Relaxed structures: RbGeI3

Hydrostatic pressure was applied to RbGeI3. The atoms and the lattice relaxed at each pressure.

RbGeI3 (Pm-3m), unstable to distortion according to a learned potential, relaxed in PBE (VASP):
{"group": "Pm-3m", "cell": {"a": 5.984}, "sites": [["Ge", "1a", 0, 0, 0], ["I", "3d", 0, 0, 0.5], ["Rb", "1b", 0.5, 0.5, 0.5]]}

RbGeI3 (Pm-3m), at 0.5 GPa, relaxed in PBE (VASP):
{"group": "Pm-3m", "cell": {"a": 5.933}, "sites": [["Ge", "1a", 0, 0, 0], ["I", "3d", 0, 0, 0.5], ["Rb", "1b", 0.5, 0.5, 0.5]]}

RbGeI3 (Pm-3m), at 1 GPa, relaxed in PBE (VASP):
{"group": "Pm-3m", "cell": {"a": 5.887}, "sites": [["Ge", "1a", 0, 0, 0], ["I", "3d", 0, 0, 0.5], ["Rb", "1b", 0.5, 0.5, 0.5]]}

RbGeI3 (Pm-3m), at 1.5 GPa, relaxed in PBE (VASP):
{"group": "Pm-3m", "cell": {"a": 5.845}, "sites": [["Ge", "1a", 0, 0, 0], ["I", "3d", 0, 0, 0.5], ["Rb", "1b", 0.5, 0.5, 0.5]]}

RbGeI3 (Pm-3m), at 2 GPa, relaxed in PBE (VASP):
{"group": "Pm-3m", "cell": {"a": 5.807}, "sites": [["Ge", "1a", 0, 0, 0], ["I", "3d", 0, 0, 0.5], ["Rb", "1b", 0.5, 0.5, 0.5]]}
